Relaxed structures: PdNiSb

Films of PdNiSb with (110) faces were cut to different thicknesses. Each has the bulk's composition, and bare surfaces. Indices refer to the conventional cell of the ordered crystal (F-43m). The in-plane lattice was held at the bulk's, and all atoms relaxed.

PdNiSb (F-43m), relaxed in r2SCAN+rVV10:
{"group": "F-43m", "cell": {"a": 5.871}, "sites": [["Ni", "4a", 0, 0, 0], ["Pd", "4c", 0.25, 0.25, 0.25], ["Sb", "4d", 0.25, 0.25, 0.75]]}

The (110) surface of PdNiSb (F-43m), 4.1 Å film, relaxed in r2SCAN:
6
Lattice="5.8957 0 0 0 4.1689 0 0 0 15.0715" pbc="T T F"
Sb 1.509 0 6.545
Pd 4.393 0 6.5
Ni 2.942 2.084 6.566
Ni 5.89 0 8.505
Sb 4.456 2.084 8.527
Pd 1.445 2.084 8.572

The (110) surface of PdNiSb (F-43m), 4.1 Å film, relaxed in PBEsol:
6
Lattice="5.8577 0 0 0 4.142 0 0 0 15.0715" pbc="T T F"
Pd 4.38 0 6.528
Ni 2.927 2.071 6.532
Sb 1.48 0 6.558
Ni 5.856 0 8.54
Pd 1.451 2.071 8.544
Sb 4.408 2.071 8.513

The (110) surface of PdNiSb (F-43m), 4.1 Å film, relaxed in r2SCAN+rVV10:
6
Lattice="5.8712 0 0 0 4.1516 0 0 0 15.0715" pbc="T T F"
Sb 1.489 0 6.544
Pd 4.388 0 6.499
Ni 2.93 2.076 6.554
Ni 5.865 0 8.518
Sb 4.425 2.076 8.528
Pd 1.452 2.076 8.573

The (110) surface of PdNiSb (F-43m), 6.2 Å film, relaxed in r2SCAN:
9
Lattice="5.8957 0 0 0 4.1689 0 0 0 17.143" pbc="T T F"
Sb 1.492 0 6.531
Ni 2.964 2.084 6.541
Pd 4.404 0 6.565
Ni 5.894 0 8.571
Pd 1.433 2.084 8.571
Sb 4.43 2.084 8.571
Sb 1.492 0 10.612
Pd 4.404 0 10.578
Ni 2.964 2.084 10.602

The (110) surface of PdNiSb (F-43m), 6.2 Å film, relaxed in PBEsol:
9
Lattice="5.8577 0 0 0 4.142 0 0 0 17.143" pbc="T T F"
Sb 1.474 0 6.542
Ni 2.944 2.071 6.524
Pd 4.371 0 6.584
Ni 0.005 0 8.571
Pd 1.453 2.071 8.571
Sb 4.395 2.071 8.571
Sb 1.474 0 10.601
Pd 4.371 0 10.559
Ni 2.944 2.071 10.619

The (110) surface of PdNiSb (F-43m), 6.2 Å film, relaxed in r2SCAN+rVV10:
9
Lattice="5.8712 0 0 0 4.1516 0 0 0 17.143" pbc="T T F"
Sb 1.478 0 6.531
Ni 2.952 2.076 6.533
Pd 4.392 0 6.565
Ni 5.869 0 8.571
Pd 1.439 2.076 8.571
Sb 4.404 2.076 8.571
Sb 1.478 0 10.612
Pd 4.392 0 10.578
Ni 2.952 2.076 10.61

The (110) surface of PdNiSb (F-43m), 8.3 Å film, relaxed in r2SCAN:
12
Lattice="5.8957 0 0 0 4.1689 0 0 0 19.2145" pbc="T T F"
Sb 1.487 0 6.478
Ni 2.914 2.084 6.531
Pd 4.387 0 6.584
Ni 0.04 0 8.557
Pd 1.477 2.084 8.622
Sb 4.434 2.084 8.557
Pd 4.425 0 10.592
Sb 1.486 0 10.658
Ni 2.988 2.084 10.657
Pd 1.439 2.084 12.631
Ni 5.862 0 12.683
Sb 4.435 2.084 12.737

The (110) surface of PdNiSb (F-43m), 8.3 Å film, relaxed in PBEsol:
12
Lattice="5.8577 0 0 0 4.142 0 0 0 19.2145" pbc="T T F"
Sb 1.468 0 6.517
Ni 2.904 2.071 6.519
Pd 4.367 0 6.609
Ni 0.034 0 8.589
Pd 1.468 2.071 8.596
Sb 4.403 2.071 8.555
Pd 4.397 0 10.619
Ni 2.962 2.071 10.625
Sb 1.475 0 10.66
Pd 1.438 2.071 12.605
Ni 5.833 0 12.696
Sb 4.397 2.071 12.698

The (110) surface of PdNiSb (F-43m), 8.3 Å film, relaxed in r2SCAN+rVV10:
12
Lattice="5.8712 0 0 0 4.1516 0 0 0 19.2145" pbc="T T F"
Sb 1.473 0 6.483
Ni 2.906 2.076 6.53
Pd 4.378 0 6.585
Ni 0.037 0 8.562
Pd 1.474 2.076 8.62
Sb 4.411 2.076 8.561
Pd 4.409 0 10.595
Sb 1.475 0 10.653
Ni 2.972 2.076 10.652
Pd 1.442 2.076 12.63
Ni 5.841 0 12.684
Sb 4.409 2.076 12.732

The (110) surface of PdNiSb (F-43m), 10.4 Å film, relaxed in r2SCAN:
15
Lattice="5.8957 0 0 0 4.1689 0 0 0 21.286" pbc="T T F"
Sb 1.465 0 6.496
Ni 2.891 2.084 6.526
Pd 4.382 0 6.575
Sb 4.436 2.084 8.523
Ni 0.016 0 8.578
Pd 1.474 2.084 8.631
Sb 1.513 0 10.643
Pd 4.454 0 10.643
Ni 3.028 2.084 10.643
Ni 0.016 0 12.708
Pd 1.474 2.084 12.655
Sb 4.436 2.084 12.763
Pd 4.382 0 14.711
Sb 1.465 0 14.79
Ni 2.891 2.084 14.76

The (110) surface of PdNiSb (F-43m), 10.4 Å film, relaxed in PBEsol:
15
Lattice="5.8577 0 0 0 4.142 0 0 0 21.286" pbc="T T F"
Sb 1.449 0 6.532
Ni 2.887 2.071 6.519
Pd 4.362 0 6.605
Sb 4.402 2.071 8.536
Ni 0.014 0 8.605
Pd 1.475 2.071 8.614
Sb 1.5 0 10.643
Pd 4.408 0 10.643
Ni 2.991 2.071 10.643
Ni 0.014 0 12.681
Pd 1.475 2.071 12.672
Sb 4.402 2.071 12.75
Pd 4.362 0 14.681
Sb 1.449 0 14.754
Ni 2.887 2.071 14.767

The (110) surface of PdNiSb (F-43m), 10.4 Å film, relaxed in r2SCAN+rVV10:
15
Lattice="5.8712 0 0 0 4.1516 0 0 0 21.286" pbc="T T F"
Sb 1.452 0 6.504
Ni 2.884 2.076 6.527
Pd 4.374 0 6.58
Sb 4.414 2.076 8.53
Ni 0.013 0 8.587
Pd 1.472 2.076 8.63
Sb 1.503 0 10.643
Pd 4.432 0 10.643
Ni 3.01 2.076 10.643
Ni 0.013 0 12.699
Pd 1.472 2.076 12.656
Sb 4.414 2.076 12.756
Pd 4.374 0 14.706
Sb 1.452 0 14.782
Ni 2.884 2.076 14.759
